Rh2AuIn (P4/mmm)

The starting structure is a calculated one from the Alexandria database (agm003170849).

Method
Structure relaxed by r2SCAN in the program VASP. Relaxed separately: the machine-learned potential PET-OMAD-S.

Computing times, on virtual CPUs of a shared Intel Xeon server
Method | k-points | One run
r2SCAN (VASP) | 8×8×11 | not given
r2SCAN (GPAW) | 8×8×11 | 2 min on 4 CPUs
LAK (VASP) | 8×8×11 | not given
TASK (VASP) | 8×8×11 | not given
PET-OMAD-S | n/a | under 1 s on 1 CPU
PBEsol+DMFT (w2dynamics) | 10×8×8 | not given
One run is the wall time to compute the 4-atom cell from scratch, at fixed geometry with those k-points, plus any analysis of its bands, orbitals and charges, which differs between methods. DMFT's k-points and times are for primitive cells, which can have fewer atoms, and one run covers its bands and all the iterations of its loop.

The density of states is a broadened average over interpolated bands, and can be 20% or more from the value at the Fermi level itself.

Structure
data_Rh2AuIn
_symmetry_space_group_name_H-M 'P4/mmm'
_symmetry_Int_Tables_number 123
_cell_length_a 4.412
_cell_length_b 4.412
_cell_length_c 3.301
_cell_angle_alpha 90
_cell_angle_beta 90
_cell_angle_gamma 90
loop_
_atom_site_label
_atom_site_fract_x
_atom_site_fract_y
_atom_site_fract_z
Rh1 0 0.5 0.5
In1 0.5 0.5 0
Au1 0 0 0

Properties
Formation energy (eV/atom): r2SCAN gives −0.173, PET-OMAD-S gives −0.150
Bulk modulus (GPa): PET-OMAD-S gives 187
Density of states within 0.4 eV of E_F (states/eV per atom): r2SCAN gives 0.83

The hybrid HSE06 in the program VASP has no result, as it failed a test of convergence.

Stability
At 0 K, PET-OMAD-S finds no imaginary vibration in a supercell of 64 atoms.